Relaxed structures: Ag5In3Sb4

In Ag5In3Sb4, every Sb atom was replaced by Sn or Bi. Each began in the structure of Ag5In3Sb4, and the atoms and the lattice relaxed within its symmetry.

Ag5In3Bi4 (Pmm2), held on the lattice of Ag5In3Sb4, relaxed in PBEsol (VASP):
{"group": "Pmm2", "cell": {"a": 4.117, "b": 4.14, "c": 16.003}, "sites": [["Ag", "1b", 0, 0.5, 0.8575], ["Ag", "1c", 0.5, 0, 0.1105], ["Ag", "1c", 0.5, 0, 0.5222], ["Ag", "1c", 0.5, 0, 0.8584], ["Ag", "1d", 0.5, 0.5, 0.9865], ["Bi", "1b", 0, 0.5, 0.1444], ["Bi", "1b", 0, 0.5, 0.5061], ["Bi", "1d", 0.5, 0.5, 0.3562], ["Bi", "1d", 0.5, 0.5, 0.7237], ["In", "1a", 0, 0, 0.2897], ["In", "1a", 0, 0, 0.6632], ["In", "1a", 0, 0, 0.9817]]}
